Crystal record: MgScTa (I4mm)

This crystal was built from MgScZr (I4mm) by replacing Zr by Ta.

How was it computed?
Structure relaxed by r2SCAN in our DFT code. Relaxed separately: the hybrid HSE06 (our DFT code).

Computing times, on virtual CPUs of a shared AMD EPYC server
Method | k-points | One run
r2SCAN (our DFT code) | 11×11×11 | 32 s on 1 CPU
LAK (VASP) | 11×11×11 | not given
TM (VASP) | 11×11×11 | not given
HSE06 (our DFT code) | 9×9×9 | 35 s on 4 CPUs
HSEsol (our DFT code) | 9×9×9 | 39 s on 4 CPUs
One run is the wall time to compute the 3-atom cell from scratch, at fixed geometry with those k-points, plus any analysis of its bands, orbitals and charges, which differs between methods.

The plasma energy is the unscreened one, from the bands' slopes on the Fermi surface, which was sampled on a fine grid of its own, and not on the k-mesh. It is not the plasmon's energy, which is shifted by transitions between bands. Among metals that have been measured, Drude fits to optical data mostly come within 10% of such values for simple and noble metals. They are up to about 40% lower for transition metals and their compounds, and lower still for strongly correlated ones. The mean over directions is a root mean square, and can be far from the value in any one direction: here the values in the basal plane and along c differ by a factor of up to 1.6. Spin-orbit coupling can matter with Ta: in tests on metals with 5d elements, it lowered the plasma energy by 5% typically and 17% at most. The resistivity is only the part that phonons cause in a perfect, ordered crystal, by the Boltzmann equation with harmonic phonons and no thermal expansion. In tests, half of 74 compounds measured 1.1 to 2 times r2SCAN's value, or 1.2 to 2.1 times PBEsol's, in part from their defects. A quarter measured more, carbides often several times as much, and a few about a third less than was computed. Spin-orbit coupling is left out, and can matter with Ta: in tests with Ta, W, Re, Ir and Pt, leaving it out put the resistivity 4 to 36% low. The mean over directions is the inverse of the mean conductivity, and is near a polycrystal's value. HSE06 tends to make a metal's bands too wide and its moments too large, so a GGA is often nearer to measurement.

Where are the atoms?
The crystal is tetragonal (I4mm). Its primitive cell in POSCAR format:
MgScTa
1.0
0 -2.9282 0
-2.9282 0 0
1.4641 -1.4641 -7.3078
Mg Sc Ta
1 1 1
Direct
0.3214 0.6786 0.3572
0.0071 0.9929 0.9858
0.6564 0.3436 0.6872

What does the calculation predict?
Formation energy (eV/atom): r2SCAN gives 0.111, HSE06 gives 0.092
Volume per atom (Å³): r2SCAN gives 20.89, HSE06 gives 21.03
Resistivity from phonons at 300 K (mean over directions), in μΩ cm: r2SCAN gives 55.7
Drude plasma energy (mean over directions), in eV: r2SCAN gives 2.63

It has no band gap in r2SCAN, and the states at the Fermi level are mainly Ta d and Sc d. It has none in HSE06 or HSEsol either.

What is known of its stability?
At 0 K, r2SCAN finds no imaginary vibration in a supercell of 375 atoms, though the machine-learned potential PET-MAD-S 1.6 finds almost no stiffness against one strain. In r2SCAN it is unstable against its elements.